Relaxed structures: TaWMoS6

One point defect at a time was put into TaWMoS6: S vacancy (site 3 of 6); S vacancy (site 4 of 6); W-on-S antisite (site 5 of 6). The perfect cell has 27 atoms. Its lattice was held, and the atoms relaxed.

TaWMoS6 (Cm), relaxed in rev-vdW-DF2 (VASP):
{"group": "Cm", "cell": {"a": 12.208, "b": 3.232, "c": 9.596, "beta": 120.14}, "sites": [["Mo", "2a", 0.1683, 0.5, 0.3359], ["S", "2a", 0.0009, 0, 0.7442], ["S", "2a", 0.1078, 0, 0.4722], ["S", "2a", 0.1742, 0.5, 0.0866], ["S", "2a", 0.2727, 0.5, 0.8021], ["S", "2a", 0.3364, 0, 0.4154], ["S", "2a", 0.4423, 0, 0.1445], ["Ta", "2a", 0.0022, 0, 0.0029], ["W", "2a", 0.3313, 0, 0.6621]]}

A neutral S vacancy (site 3 of 6) in TaWMoS6 (Cm), 27-atom cell, relaxed in rev-vdW-DF2 (VASP):
26
Lattice="-6.1034 -4.8477 -0.0778 -6.1034 4.8477 -0.0778 4.9233 0 -8.2368" pbc="T T T"
Ta -1.199 -4.828 -8.284
Ta -1.16 -1.616 -8.285
Ta -1.199 1.596 -8.284
S -5.63 -1.616 -7.651
S 0.53 0.011 -7.557
S -5.573 1.605 -7.635
S -2.581 -3.192 -7.079
S -2.581 -0.039 -7.079
S -2.611 3.232 -7.135
Mo -6.847 1.641 -5.578
Mo -0.744 -0.025 -5.5
Mo -0.811 3.232 -5.513
S -5.225 -3.231 -4.936
S -5.225 -0.001 -4.936
S -5.194 3.232 -4.929
S -8.287 0.056 -4.475
S -2.184 1.56 -4.397
W -0.375 -1.616 -2.863
W -6.499 0.018 -2.893
W -0.396 1.598 -2.815
S -4.837 -1.616 -2.194
S -4.832 1.642 -2.18
S -4.832 4.822 -2.18
S -7.907 1.655 -1.806
S -7.896 -1.616 -1.741
S -1.803 -0.039 -1.728

A neutral S vacancy (site 4 of 6) in TaWMoS6 (Cm), 27-atom cell, relaxed in rev-vdW-DF2 (VASP):
26
Lattice="-6.1034 -4.8477 -0.0778 -6.1034 4.8477 -0.0778 4.9233 0 -8.2368" pbc="T T T"
Ta -7.27 0 -8.358
Ta -1.136 -1.635 -8.294
Ta -1.136 1.635 -8.294
S -5.579 -1.579 -7.595
S 0.534 0 -7.581
S -5.579 1.579 -7.595
S -2.596 -3.222 -7.112
S -2.553 0 -7.145
S -2.596 3.222 -7.112
Mo -6.904 -1.59 -5.569
Mo -6.904 1.59 -5.569
Mo -0.747 0 -5.523
S -5.223 -3.178 -4.905
S -5.223 3.178 -4.905
S -8.321 0 -4.494
S -2.192 -1.618 -4.429
S -2.192 1.618 -4.429
W -6.543 0 -2.934
W -0.403 -1.634 -2.815
W -0.403 1.634 -2.815
S -10.946 0 -2.261
S -4.855 -1.574 -2.247
S -4.855 1.574 -2.247
S -7.909 -1.591 -1.738
S -1.799 0 -1.666
S -7.909 1.591 -1.738

A neutral W-on-S antisite (site 5 of 6) in TaWMoS6 (Cm), 27-atom cell, relaxed in rev-vdW-DF2 (VASP):
27
Lattice="-6.1034 -4.8477 -0.0778 -6.1034 4.8477 -0.0778 4.9233 0 -8.2368" pbc="T T T"
S -5.55 -1.527 -7.715
S -5.581 1.654 -7.681
S 0.527 0.027 -7.576
S -2.581 3.229 -7.169
S -2.684 -3.196 -7.093
W -2.997 -0.92 -6.506
Mo -6.865 -1.58 -5.644
Mo -0.783 -3.201 -5.546
Mo -0.761 0.007 -5.52
S -5.184 0.064 -5.013
S -5.192 -3.182 -4.936
S -5.212 3.249 -4.917
S -8.257 0.012 -4.491
S -2.174 1.659 -4.46
S -2.284 -1.682 -4.373
W -6.484 -3.191 -2.908
W -6.444 0.041 -2.9
W -0.398 -1.568 -2.796
S -4.819 -4.812 -2.201
S -4.781 -1.577 -2.244
S -4.806 1.686 -2.161
S -7.889 -1.552 -1.788
S -1.831 0.055 -1.696
S -7.895 1.613 -1.727
Ta -6.119 -4.79 -0.131
Ta -6.063 -1.568 -0.129
Ta -6.094 1.597 -0.077
